NiAgCu2In2 (P-6m2)

The starting structure is that of Cu2In (P6_3/mmc), with 1/4 of the Cu replaced by Ag and 1/4 of the Cu replaced by Ni in one ordered arrangement.

Method
PBE: plane-wave DFT (Quantum ESPRESSO), gave the structure
SevenNet-0: machine-learned potential, relaxed for itself

Computing times, on virtual CPUs of a shared server
Method | k-points | One run
PBE (Quantum ESPRESSO) | 10×10×7 | 1.7 min on 8 CPUs
rSCAN (GPAW) | 10×10×7 | not given
SevenNet-0 | n/a | under 1 s on 1 CPU
One run is the wall time to compute the 6-atom cell from scratch, at fixed geometry with those k-points, plus any analysis of its bands, orbitals and charges, which differs between methods.

A machine-learned potential finds that this structure, once disturbed, distorts and gains at least 67 meV per atom. The density of states is a broadened average over interpolated bands, and can be 20% or more from the value at the Fermi level itself. The properties listed below are for a state with no moment on Ni. The k-mesh alone can make changes of about 3% in the density of states, so its trend here is hardly resolved.

Structure
The crystal is hexagonal (P-6m2). Its primitive cell in JSON:
{"lattice_angstrom": [[4.5315, 0.0, 0.0], [-2.2658, 3.9244, 0.0], [0.0, 0.0, 5.4908]], "species": ["Ni", "Cu", "Cu", "Ag", "In", "In"], "fractional": [[0.3333, 0.6667, 0.5], [0.0, 0.0, 0.737], [0.0, 0.0, 0.263], [0.6667, 0.3333, 0.0], [0.6667, 0.3333, 0.5], [0.3333, 0.6667, 0.0]]}

Properties
Method | Formation energy (eV/atom) | Volume per atom (Å³) | Density of states at E_F (states/eV per atom)
PBE | 0.101 | 16.27 | 0.33
SevenNet-0 | 0.087 | 16.16 | n/a

It has no band gap in PBE.

Stability
At 0 K, SevenNet-0 finds it unstable, with imaginary vibration at the zone centre (down to 62i cm⁻¹). In PBE it is unstable against its elements.